Relaxed structures: Co3Ni2Cu

In Co3Ni2Cu, every Co atom was replaced by Mn, Rh or Ir. Each began in the structure of Co3Ni2Cu, and the atoms and the lattice relaxed within its symmetry.

Co3Ni2Cu (P3m1), spin-polarized, relaxed in PBEsol (VASP):
{"group": "P3m1", "cell": {"a": 2.46, "c": 12.061}, "sites": [["Co", "1a", 0, 0, 0.5833], ["Co", "1a", 0, 0, 0.9148], ["Co", "1c", "2/3", "1/3", 0.4236], ["Cu", "1a", 0, 0, 0.2503], ["Ni", "1c", "2/3", "1/3", 0.0782], ["Ni", "1c", "2/3", "1/3", 0.7497]]}

Ir3Ni2Cu (P3m1), relaxed in PBEsol (VASP):
{"group": "P3m1", "cell": {"a": 2.662, "c": 12.415}, "sites": [["Cu", "1a", 0, 0, 0.2398], ["Ir", "1a", 0, 0, 0.5905], ["Ir", "1a", 0, 0, 0.9198], ["Ir", "1c", "2/3", "1/3", 0.4132], ["Ni", "1c", "2/3", "1/3", 0.0811], ["Ni", "1c", "2/3", "1/3", 0.7556]]}

Ir3Ni2Cu (P3m1), held on the lattice of Co3Ni2Cu, relaxed in PBEsol (VASP):
{"group": "P3m1", "cell": {"a": 2.46, "c": 12.061}, "sites": [["Cu", "1a", 0, 0, 0.2374], ["Ir", "1a", 0, 0, 0.5906], ["Ir", "1a", 0, 0, 0.9218], ["Ir", "1c", "2/3", "1/3", 0.4083], ["Ni", "1c", "2/3", "1/3", 0.0853], ["Ni", "1c", "2/3", "1/3", 0.7567]]}
